Relaxed structures: ZrC

In ZrC, a fraction x of the Zr atoms was replaced by Hf. Every composition used one cell of 6 atoms with 3 of these sites, and the atoms and the lattice relaxed.

ZrC (Immm), relaxed in PBEsol (VASP):
{"group": "Immm", "cell": {"a": 3.303, "b": 3.304, "c": 4.67}, "sites": [["C", "2c", 0, 0, 0.5], ["Zr", "2a", 0, 0, 0]]}

HfZr2C3 (Immm), relaxed in PBEsol (VASP):
{"group": "Immm", "cell": {"a": 3.289, "b": 4.648, "c": 9.862}, "sites": [["C", "2d", 0, 0.5, 0], ["C", "4j", 0, 0.5, 0.3353], ["Hf", "2a", 0, 0, 0], ["Zr", "4i", 0, 0, 0.3333]]}

Hf2ZrC3 (Immm), relaxed in PBEsol (VASP):
{"group": "Immm", "cell": {"a": 3.273, "b": 4.625, "c": 9.816}, "sites": [["C", "2b", 0, 0.5, 0.5], ["C", "4j", 0, 0.5, 0.1685], ["Hf", "4i", 0, 0, 0.1666], ["Zr", "2c", 0, 0, 0.5]]}

HfC (I4/mmm), relaxed in PBEsol (VASP):
{"group": "I4/mmm", "cell": {"a": 3.257, "c": 4.603}, "sites": [["C", "2b", 0, 0, 0.5], ["Hf", "2a", 0, 0, 0]]}
